Computed properties of AlGaMgSe4 (R3m)

This crystal was modelled from InGaZnO4 (R3m) by replacing In by Al, then replacing Zn by Mg, then replacing O by Se.

The geometry is from PBE (VASP, 520 eV cutoff) under symmetry constraints. Values from the machine-learned potential MACE-MPA-0 and r2SCAN (VASP) follow a separate relaxation.

Computing times, on virtual CPUs of a shared server
Method | k-points | One run
PBE (VASP) | 8×8×8 | 2 min on 1 CPU
r2SCAN (VASP) | 8×8×8 | 2.7 min on 2 CPUs
MACE-MPA-0 | n/a | under 1 s on 1 CPU
One run is the wall time to compute the 7-atom cell from scratch, at fixed geometry with those k-points, plus any analysis of its bands, orbitals and charges, which differs between methods.

data_AlGaMgSe4
_symmetry_space_group_name_H-M 'R3m'
_symmetry_Int_Tables_number 160
_cell_length_a 3.936
_cell_length_b 3.936
_cell_length_c 38.631
_cell_angle_alpha 90
_cell_angle_beta 90
_cell_angle_gamma 120
loop_
_atom_site_label
_atom_site_fract_x
_atom_site_fract_y
_atom_site_fract_z
Se1 0 0 0.3014
Se2 0 0 0.7036
Se3 0 0 0.1274
Se4 0 0 0.8711
Mg1 0 0 0.2291
Ga1 0 0 0.7671
Al1 0 0 0.0003

Mg has 4 Se at 2.46 to 2.79 Å; Al has 6 Se at 2.59 to 2.68 Å; Ga has 4 Se at 2.45 to 2.50 Å.

Property | PBE | MACE-MPA-0 | r2SCAN
Formation energy (eV/atom) | −0.766 | −0.773 | −0.908
Volume per atom (Å³) | 24.68 | 24.59 | 23.91
Bulk modulus (GPa) | 34 | 39 | n/a
Shear modulus (GPa) | 16 | 16 | n/a
Debye temperature from elasticity (K) | 222 | 223 | n/a
Highest TO phonon at Γ (cm⁻¹) | 328 | 340 | n/a

It has no band gap in PBE.

At 0 K, PBE finds no imaginary vibration at the zone centre.